Relaxed structures: Ga3AlPAs3

Biaxial strain was applied to Ga3AlPAs3 in the (11-20) plane. Positive strain is tensile. Indices refer to the conventional cell of the ordered crystal (R3m). The atoms and the rest of the lattice relaxed, so that the only stress is the imposed one.

Ga3AlPAs3 (R3m), relaxed in HSE06:
{"group": "R3m", "cell": {"a": 3.98, "c": 39.007}, "sites": [["Al", "3a", 0, 0, 0.0005], ["As", "3a", 0, 0, 0.0635], ["As", "3a", 0, 0, 0.3125], ["As", "3a", 0, 0, 0.5614], ["Ga", "3a", 0, 0, 0.2495], ["Ga", "3a", 0, 0, 0.4982], ["Ga", "3a", 0, 0, 0.7518], ["P", "3a", 0, 0, 0.8126]]}

Ga3AlPAs3 (R3m), relaxed in r2SCAN+rVV10:
{"group": "R3m", "cell": {"a": 3.959, "c": 38.798}, "sites": [["Al", "3a", 0, 0, 0.0004], ["As", "3a", 0, 0, 0.0636], ["As", "3a", 0, 0, 0.3124], ["As", "3a", 0, 0, 0.5613], ["Ga", "3a", 0, 0, 0.2494], ["Ga", "3a", 0, 0, 0.4983], ["Ga", "3a", 0, 0, 0.7519], ["P", "3a", 0, 0, 0.8126]]}

Ga3AlPAs3 (R3m), -2.4% biaxial strain in the (11-20) plane, relaxed in HSE06:
{"group": "Cm", "cell": {"a": 6.727, "b": 4.037, "c": 12.887, "beta": 100.02}, "sites": [["Al", "2a", 0.4982, 0.5, 0.0007], ["As", "2a", 0.063, 0.5, 0.6847], ["As", "2a", 0.0663, 0, 0.1912], ["As", "2a", 0.3151, 0, 0.9385], ["Ga", "2a", 0.2466, 0, 0.7477], ["Ga", "2a", 0.2501, 0.5, 0.2547], ["Ga", "2a", 0.4962, 0, 0.4939], ["P", "2a", 0.3144, 0.5, 0.4385]]}

Ga3AlPAs3 (R3m), -2.4% biaxial strain in the (11-20) plane, relaxed in PBEsol:
{"group": "Cm", "cell": {"a": 6.703, "b": 4.026, "c": 12.84, "beta": 100.02}, "sites": [["Al", "2a", 0.498, 0.5, 0.0007], ["As", "2a", 0.0629, 0.5, 0.6845], ["As", "2a", 0.0669, 0, 0.1917], ["As", "2a", 0.3151, 0, 0.9381], ["Ga", "2a", 0.2463, 0, 0.7473], ["Ga", "2a", 0.2504, 0.5, 0.2552], ["Ga", "2a", 0.4959, 0, 0.4937], ["P", "2a", 0.3145, 0.5, 0.4389]]}

Ga3AlPAs3 (R3m), -2.4% biaxial strain in the (11-20) plane, relaxed in r2SCAN:
{"group": "Cm", "cell": {"a": 6.713, "b": 4.028, "c": 12.857, "beta": 100.02}, "sites": [["Al", "2a", 0.4982, 0.5, 0.0006], ["As", "2a", 0.063, 0.5, 0.6847], ["As", "2a", 0.0663, 0, 0.1913], ["As", "2a", 0.3151, 0, 0.9383], ["Ga", "2a", 0.2467, 0, 0.7476], ["Ga", "2a", 0.2502, 0.5, 0.2549], ["Ga", "2a", 0.4962, 0, 0.494], ["P", "2a", 0.3143, 0.5, 0.4386]]}

Ga3AlPAs3 (R3m), -2.4% biaxial strain in the (11-20) plane, relaxed in r2SCAN+rVV10:
{"group": "Cm", "cell": {"a": 6.692, "b": 4.017, "c": 12.818, "beta": 100.02}, "sites": [["Al", "2a", 0.4981, 0.5, 0.0006], ["As", "2a", 0.063, 0.5, 0.6846], ["As", "2a", 0.0665, 0, 0.1914], ["As", "2a", 0.3152, 0, 0.9382], ["Ga", "2a", 0.2465, 0, 0.7474], ["Ga", "2a", 0.2502, 0.5, 0.255], ["Ga", "2a", 0.4961, 0, 0.494], ["P", "2a", 0.3144, 0.5, 0.4388]]}

Ga3AlPAs3 (R3m), -1.2% biaxial strain in the (11-20) plane, relaxed in HSE06:
{"group": "Cm", "cell": {"a": 6.81, "b": 4.007, "c": 13.045, "beta": 100.02}, "sites": [["Al", "2a", 0.4994, 0.5, 0.0011], ["As", "2a", 0.0621, 0.5, 0.6844], ["As", "2a", 0.0647, 0, 0.1908], ["As", "2a", 0.3137, 0, 0.938], ["Ga", "2a", 0.2482, 0, 0.748], ["Ga", "2a", 0.251, 0.5, 0.2552], ["Ga", "2a", 0.4974, 0, 0.4944], ["P", "2a", 0.3134, 0.5, 0.4381]]}

Ga3AlPAs3 (R3m), -1.2% biaxial strain in the (11-20) plane, relaxed in PBEsol:
{"group": "Cm", "cell": {"a": 6.785, "b": 3.994, "c": 12.998, "beta": 100.02}, "sites": [["Al", "2a", 0.4993, 0.5, 0.0012], ["As", "2a", 0.0621, 0.5, 0.6841], ["As", "2a", 0.0651, 0, 0.1913], ["As", "2a", 0.3136, 0, 0.9376], ["Ga", "2a", 0.248, 0, 0.7477], ["Ga", "2a", 0.2512, 0.5, 0.2556], ["Ga", "2a", 0.4972, 0, 0.4942], ["P", "2a", 0.3135, 0.5, 0.4384]]}

Ga3AlPAs3 (R3m), -1.2% biaxial strain in the (11-20) plane, relaxed in r2SCAN:
{"group": "Cm", "cell": {"a": 6.795, "b": 3.998, "c": 13.015, "beta": 100.02}, "sites": [["Al", "2a", 0.4994, 0.5, 0.001], ["As", "2a", 0.0622, 0.5, 0.6843], ["As", "2a", 0.0648, 0, 0.191], ["As", "2a", 0.3136, 0, 0.9378], ["Ga", "2a", 0.2482, 0, 0.7479], ["Ga", "2a", 0.2511, 0.5, 0.2553], ["Ga", "2a", 0.4973, 0, 0.4945], ["P", "2a", 0.3133, 0.5, 0.4382]]}

Ga3AlPAs3 (R3m), -1.2% biaxial strain in the (11-20) plane, relaxed in r2SCAN+rVV10:
{"group": "Cm", "cell": {"a": 6.774, "b": 3.986, "c": 12.976, "beta": 100.02}, "sites": [["Al", "2a", 0.4994, 0.5, 0.001], ["As", "2a", 0.0622, 0.5, 0.6843], ["As", "2a", 0.0649, 0, 0.1911], ["As", "2a", 0.3137, 0, 0.9377], ["Ga", "2a", 0.2481, 0, 0.7478], ["Ga", "2a", 0.2511, 0.5, 0.2554], ["Ga", "2a", 0.4973, 0, 0.4945], ["P", "2a", 0.3135, 0.5, 0.4383]]}

Ga3AlPAs3 (R3m), +1.2% biaxial strain in the (11-20) plane, relaxed in HSE06:
{"group": "Cm", "cell": {"a": 6.976, "b": 3.956, "c": 13.362, "beta": 100.02}, "sites": [["Al", "2a", 0.0014, 0, 0.0017], ["As", "2a", 0.0606, 0.5, 0.6838], ["As", "2a", 0.0626, 0, 0.1903], ["As", "2a", 0.3116, 0, 0.9374], ["Ga", "2a", 0.2505, 0, 0.7486], ["Ga", "2a", 0.2526, 0.5, 0.2558], ["Ga", "2a", 0.4989, 0, 0.495], ["P", "2a", 0.3119, 0.5, 0.4373]]}

Ga3AlPAs3 (R3m), +1.2% biaxial strain in the (11-20) plane, relaxed in PBEsol:
{"group": "Cm", "cell": {"a": 6.95, "b": 3.94, "c": 13.314, "beta": 100.02}, "sites": [["Al", "2a", 0.0015, 0, 0.0018], ["As", "2a", 0.0605, 0.5, 0.6835], ["As", "2a", 0.0626, 0, 0.1908], ["As", "2a", 0.3113, 0, 0.9369], ["Ga", "2a", 0.2504, 0, 0.7483], ["Ga", "2a", 0.2527, 0.5, 0.2563], ["Ga", "2a", 0.499, 0, 0.4949], ["P", "2a", 0.3119, 0.5, 0.4375]]}

Ga3AlPAs3 (R3m), +1.2% biaxial strain in the (11-20) plane, relaxed in r2SCAN:
{"group": "Cm", "cell": {"a": 6.961, "b": 3.947, "c": 13.332, "beta": 100.02}, "sites": [["Al", "2a", 0.0014, 0, 0.0016], ["As", "2a", 0.0606, 0.5, 0.6838], ["As", "2a", 0.0626, 0, 0.1905], ["As", "2a", 0.3115, 0, 0.9372], ["Ga", "2a", 0.2503, 0, 0.7485], ["Ga", "2a", 0.2527, 0.5, 0.256], ["Ga", "2a", 0.499, 0, 0.4951], ["P", "2a", 0.3119, 0.5, 0.4374]]}

Ga3AlPAs3 (R3m), +1.2% biaxial strain in the (11-20) plane, relaxed in r2SCAN+rVV10:
{"group": "Cm", "cell": {"a": 6.939, "b": 3.934, "c": 13.291, "beta": 100.02}, "sites": [["Al", "2a", 0.0014, 0, 0.0016], ["As", "2a", 0.0606, 0.5, 0.6837], ["As", "2a", 0.0626, 0, 0.1905], ["As", "2a", 0.3114, 0, 0.937], ["Ga", "2a", 0.2504, 0, 0.7484], ["Ga", "2a", 0.2527, 0.5, 0.2561], ["Ga", "2a", 0.499, 0, 0.4951], ["P", "2a", 0.3119, 0.5, 0.4375]]}

Ga3AlPAs3 (R3m), +2.4% biaxial strain in the (11-20) plane, relaxed in HSE06:
{"group": "Cm", "cell": {"a": 7.058, "b": 3.934, "c": 13.521, "beta": 100.02}, "sites": [["Al", "2a", 0.0022, 0, 0.002], ["As", "2a", 0.06, 0.5, 0.6836], ["As", "2a", 0.0618, 0, 0.1901], ["As", "2a", 0.3108, 0, 0.9372], ["Ga", "2a", 0.2512, 0, 0.7489], ["Ga", "2a", 0.2533, 0.5, 0.256], ["Ga", "2a", 0.4994, 0, 0.4953], ["P", "2a", 0.3113, 0.5, 0.4369]]}

Ga3AlPAs3 (R3m), +2.4% biaxial strain in the (11-20) plane, relaxed in PBEsol:
{"group": "Cm", "cell": {"a": 7.032, "b": 3.917, "c": 13.472, "beta": 100.02}, "sites": [["Al", "2a", 0.0024, 0, 0.002], ["As", "2a", 0.0597, 0.5, 0.6833], ["As", "2a", 0.0617, 0, 0.1906], ["As", "2a", 0.3105, 0, 0.9366], ["Ga", "2a", 0.2512, 0, 0.7486], ["Ga", "2a", 0.2535, 0.5, 0.2565], ["Ga", "2a", 0.4996, 0, 0.4952], ["P", "2a", 0.3114, 0.5, 0.4371]]}

Ga3AlPAs3 (R3m), +2.4% biaxial strain in the (11-20) plane, relaxed in r2SCAN:
{"group": "Cm", "cell": {"a": 7.043, "b": 3.927, "c": 13.49, "beta": 100.02}, "sites": [["Al", "2a", 0.0021, 0, 0.0018], ["As", "2a", 0.0599, 0.5, 0.6836], ["As", "2a", 0.0619, 0, 0.1903], ["As", "2a", 0.3107, 0, 0.937], ["Ga", "2a", 0.2511, 0, 0.7487], ["Ga", "2a", 0.2533, 0.5, 0.2562], ["Ga", "2a", 0.4995, 0, 0.4954], ["P", "2a", 0.3115, 0.5, 0.437]]}

Ga3AlPAs3 (R3m), +2.4% biaxial strain in the (11-20) plane, relaxed in r2SCAN+rVV10:
{"group": "Cm", "cell": {"a": 7.021, "b": 3.913, "c": 13.449, "beta": 100.02}, "sites": [["Al", "2a", 0.0022, 0, 0.0018], ["As", "2a", 0.0598, 0.5, 0.6835], ["As", "2a", 0.0618, 0, 0.1903], ["As", "2a", 0.3106, 0, 0.9368], ["Ga", "2a", 0.2512, 0, 0.7487], ["Ga", "2a", 0.2534, 0.5, 0.2563], ["Ga", "2a", 0.4996, 0, 0.4954], ["P", "2a", 0.3114, 0.5, 0.4371]]}

Ga3AlPAs3 (R3m), +2.4% biaxial strain in the (11-20) plane, other dimensions held, relaxed in HSE06:
{"group": "Cm", "cell": {"a": 7.058, "b": 3.98, "c": 13.521, "beta": 100.02}, "sites": [["Al", "2a", 0.0016, 0, 0.0018], ["As", "2a", 0.0604, 0.5, 0.6839], ["As", "2a", 0.0624, 0, 0.1903], ["As", "2a", 0.3114, 0, 0.9374], ["Ga", "2a", 0.2506, 0, 0.7487], ["Ga", "2a", 0.2528, 0.5, 0.2558], ["Ga", "2a", 0.499, 0, 0.4951], ["P", "2a", 0.3117, 0.5, 0.437]]}

Ga3AlPAs3 (R3m), +2.4% biaxial strain in the (11-20) plane, other dimensions held, relaxed in PBEsol:
{"group": "Cm", "cell": {"a": 7.032, "b": 3.965, "c": 13.472, "beta": 100.02}, "sites": [["Al", "2a", 0.0017, 0, 0.0018], ["As", "2a", 0.0603, 0.5, 0.6836], ["As", "2a", 0.0625, 0, 0.1908], ["As", "2a", 0.3112, 0, 0.9369], ["Ga", "2a", 0.2505, 0, 0.7484], ["Ga", "2a", 0.2529, 0.5, 0.2563], ["Ga", "2a", 0.4991, 0, 0.495], ["P", "2a", 0.3118, 0.5, 0.4372]]}

Ga3AlPAs3 (R3m), +2.4% biaxial strain in the (11-20) plane, other dimensions held, relaxed in r2SCAN:
{"group": "Cm", "cell": {"a": 7.043, "b": 3.971, "c": 13.49, "beta": 100.02}, "sites": [["Al", "2a", 0.0016, 0, 0.0016], ["As", "2a", 0.0604, 0.5, 0.6838], ["As", "2a", 0.0625, 0, 0.1904], ["As", "2a", 0.3114, 0, 0.9373], ["Ga", "2a", 0.2505, 0, 0.7486], ["Ga", "2a", 0.2528, 0.5, 0.2559], ["Ga", "2a", 0.499, 0, 0.4952], ["P", "2a", 0.3118, 0.5, 0.4371]]}

Ga3AlPAs3 (R3m), +2.4% biaxial strain in the (11-20) plane, other dimensions held, relaxed in r2SCAN+rVV10:
{"group": "Cm", "cell": {"a": 7.021, "b": 3.959, "c": 13.449, "beta": 100.02}, "sites": [["Al", "2a", 0.0016, 0, 0.0016], ["As", "2a", 0.0604, 0.5, 0.6838], ["As", "2a", 0.0625, 0, 0.1905], ["As", "2a", 0.3112, 0, 0.9371], ["Ga", "2a", 0.2505, 0, 0.7485], ["Ga", "2a", 0.2529, 0.5, 0.2561], ["Ga", "2a", 0.4991, 0, 0.4952], ["P", "2a", 0.3118, 0.5, 0.4372]]}
